Relaxed structures: Sc2MoO6

In Sc2MoO6, a fraction x of the Mo atoms was replaced by W. Every composition used one cell of 18 atoms with 2 of these sites, and the atoms and the lattice relaxed.

Sc2MoO6 (I-42m), relaxed in HSE06 (VASP):
{"group": "I-42m", "cell": {"a": 3.873, "c": 14.578}, "sites": [["Mo", "2b", 0, 0, 0.5], ["O", "4d", 0, 0.5, 0.25], ["O", "8i", 0.2491, 0.2491, 0.0748], ["Sc", "4e", 0, 0, 0.1886]]}

Sc2MoO6 (I-42m), relaxed in PBEsol (Quantum ESPRESSO):
{"group": "I-42m", "cell": {"a": 3.852, "c": 14.515}, "sites": [["Mo", "2a", 0, 0, 0], ["O", "4d", 0, 0.5, 0.25], ["O", "8i", 0.2456, 0.2456, 0.5755], ["Sc", "4e", 0, 0, 0.311]]}

Sc2MoO6 (I-42m), relaxed in r2SCAN (VASP):
{"group": "I-42m", "cell": {"a": 3.878, "c": 14.611}, "sites": [["Mo", "2b", 0, 0, 0.5], ["O", "4d", 0, 0.5, 0.25], ["O", "8i", 0.2471, 0.2471, 0.0751], ["Sc", "4e", 0, 0, 0.1886]]}

Sc4MoWO12 (Amm2), unstable to distortion according to a learned potential, relaxed in PBEsol (Quantum ESPRESSO):
{"group": "Amm2", "cell": {"a": 5.452, "b": 5.452, "c": 14.542}, "sites": [["Mo", "2b", 0.5, 0, 0.5], ["O", "4c", 0.2454, 0, 0.4247], ["O", "4c", 0.2565, 0, 0.9237], ["O", "4d", 0, 0.2435, 0.5763], ["O", "4e", 0.5, 0.2455, 0.0753], ["O", "8f", 0.2501, 0.2496, 0.25], ["Sc", "2a", 0, 0, 0.3108], ["Sc", "2a", 0, 0, 0.6893], ["Sc", "2b", 0.5, 0, 0.1892], ["Sc", "2b", 0.5, 0, 0.8108], ["W", "2a", 0, 0, 0]]}

Sc4MoWO12 (Amm2), unstable to distortion according to a learned potential, relaxed in r2SCAN (VASP):
{"group": "Amm2", "cell": {"a": 5.49, "b": 5.49, "c": 14.633}, "sites": [["Mo", "2b", 0.5, 0, 0.5], ["O", "4c", 0.247, 0, 0.5749], ["O", "4c", 0.2548, 0, 0.0758], ["O", "4d", 0, 0.2452, 0.4242], ["O", "4e", 0.5, 0.247, 0.9251], ["O", "8f", 0.2501, 0.2497, 0.75], ["Sc", "2a", 0, 0, 0.3112], ["Sc", "2a", 0, 0, 0.6888], ["Sc", "2b", 0.5, 0, 0.1888], ["Sc", "2b", 0.5, 0, 0.8112], ["W", "2a", 0, 0, 0]]}
